Computed properties of Hf2TiCrN4 (P-3m1)

Hf2TiCrN4 was built from HfMoN2 (P-3m1; itself made from MoN by substitution) by replacing Mo by Ti, then making a 1 + 1 superlattice of Ti and Cr (0001) planes.

Structure relaxed by PBE in the program VASP. Also run on that structure: r2SCAN (VASP) and LDA (GPAW). Relaxed separately: the machine-learned potential PET-OMat-S.

Computing times, on virtual CPUs of a shared server
Method | k-points | One run
PBE (VASP) | 14×14×4 | not given
LDA (GPAW) | 14×14×4 | 4.4 min on 6 CPUs
r2SCAN (VASP) | 14×14×4 | not given
PET-OMat-S | n/a | under 1 s on 1 CPU
One run is the wall time to compute the 8-atom cell from scratch, at fixed geometry with those k-points, plus any analysis of its bands, orbitals and charges, which differs between methods.

The density of states is a broadened average over interpolated bands, and can be 20% or more from the value at the Fermi level itself. The spins were started parallel, and another order may lie lower.

{"space_group": "P-3m1 (No. 164)", "abc_angstrom": [3.068, 3.068, 10.676], "angles": [90, 90, 120], "sites": [["N", "2d", 0.3333, 0.6667, 0.1152], ["N", "2d", 0.6667, 0.3333, 0.3791], ["Cr", "1a", 0, 0, 0], ["Ti", "1b", 0, 0, 0.5], ["Hf", "2c", 0, 0, 0.2456]]}

At 0 K, PET-OMat-S finds no imaginary vibration in a supercell of 32 atoms.

Property | Method and value
Formation energy (eV/atom) | PBE gives −1.148, PET-OMat-S gives −1.210
Spin moment per atom (μB) | PBE gives 0.30, r2SCAN gives 0.33, LDA gives 0.28
Volume per atom (Å³) | PBE gives 10.88, PET-OMat-S gives 10.92
Bulk modulus (GPa) | PET-OMat-S gives 227
Density of states within 0.4 eV of E_F (states/eV per atom) | PBE gives 0.39, r2SCAN gives 0.31, LDA gives 0.45

It has no band gap in PBE, and the states at the Fermi level are mainly Ti d, Cr d and Hf d.